Relaxed structures: CuInSn2O6

A uniaxial stress strained CuInSn2O6 along [0001]. Positive strain is tensile. Indices refer to the conventional cell of the ordered crystal (R3). The atoms and the rest of the lattice relaxed, so that the only stress is the imposed one.

CuInSn2O6 (R3), -1.5% uniaxial strain along [0001], relaxed in r2SCAN (VASP):
{"group": "R3", "cell": {"a": 5.422, "c": 14.512}, "sites": [["Cu", "3a", 0, 0, 0.3989], ["In", "3a", 0, 0, 0.6382], ["O", "9b", 0.0247, 0.3837, 0.416], ["O", "9b", 0.0275, 0.6754, 0.9058], ["Sn", "3a", 0, 0, 0.1514], ["Sn", "3a", 0, 0, 0.8461]]}

CuInSn2O6 (R3), -1.5% uniaxial strain along [0001], relaxed in PBEsol (GPAW):
{"group": "R3", "cell": {"a": 5.416, "c": 14.439}, "sites": [["Cu", "3a", 0, 0, 0.5999], ["In", "3a", 0, 0, 0.363], ["O", "9b", 0.0104, 0.6966, 0.7602], ["O", "9b", 0.0483, 0.359, 0.9179], ["Sn", "3a", 0, 0, 0.1539], ["Sn", "3a", 0, 0, 0.8491]]}

CuInSn2O6 (R3), -3% uniaxial strain along [0001], relaxed in r2SCAN (VASP):
{"group": "R3", "cell": {"a": 5.44, "c": 14.291}, "sites": [["Cu", "3a", 0, 0, 0.602], ["In", "3a", 0, 0, 0.3632], ["O", "9b", 0.0102, 0.6964, 0.7599], ["O", "9b", 0.0497, 0.3585, 0.9176], ["Sn", "3a", 0, 0, 0.1532], ["Sn", "3a", 0, 0, 0.8492]]}

CuInSn2O6 (R3), -3% uniaxial strain along [0001], relaxed in PBEsol (GPAW):
{"group": "R3", "cell": {"a": 5.434, "c": 14.219}, "sites": [["Cu", "3a", 0, 0, 0.399], ["In", "3a", 0, 0, 0.6356], ["O", "9b", 0.0215, 0.3072, 0.7485], ["O", "9b", 0.0323, 0.6787, 0.9076], ["Sn", "3a", 0, 0, 0.1503], ["Sn", "3a", 0, 0, 0.8468]]}

CuInSn2O6 (R3), -4.5% uniaxial strain along [0001], relaxed in r2SCAN (VASP):
{"group": "R3", "cell": {"a": 5.458, "c": 14.07}, "sites": [["Cu", "3a", 0, 0, 0.3971], ["In", "3a", 0, 0, 0.6353], ["O", "9b", 0.0235, 0.3078, 0.7488], ["O", "9b", 0.0319, 0.6784, 0.9078], ["Sn", "3a", 0, 0, 0.1502], ["Sn", "3a", 0, 0, 0.8476]]}

CuInSn2O6 (R3), -4.5% uniaxial strain along [0001], relaxed in PBEsol (GPAW):
{"group": "R3", "cell": {"a": 5.452, "c": 13.999}, "sites": [["Cu", "3a", 0, 0, 0.3982], ["In", "3a", 0, 0, 0.6339], ["O", "9b", 0.0205, 0.3068, 0.7483], ["O", "9b", 0.0345, 0.6803, 0.9086], ["Sn", "3a", 0, 0, 0.1497], ["Sn", "3a", 0, 0, 0.8476]]}

CuInSn2O6 (R3), -4.5% uniaxial strain along [0001], other dimensions held, relaxed in r2SCAN (VASP):
{"group": "R3", "cell": {"a": 5.405, "c": 14.07}, "sites": [["Cu", "3a", 0, 0, 0.3959], ["In", "3a", 0, 0, 0.6357], ["O", "9b", 0.0236, 0.3079, 0.7485], ["O", "9b", 0.0333, 0.6789, 0.9084], ["Sn", "3a", 0, 0, 0.15], ["Sn", "3a", 0, 0, 0.8476]]}

CuInSn2O6 (R3), -4.5% uniaxial strain along [0001], other dimensions held, relaxed in PBEsol (GPAW):
{"group": "R3", "cell": {"a": 5.399, "c": 13.999}, "sites": [["Cu", "3a", 0, 0, 0.6032], ["In", "3a", 0, 0, 0.3657], ["O", "9b", 0.0142, 0.7028, 0.7574], ["O", "9b", 0.0474, 0.3598, 0.9187], ["Sn", "3a", 0, 0, 0.1523], ["Sn", "3a", 0, 0, 0.8506]]}
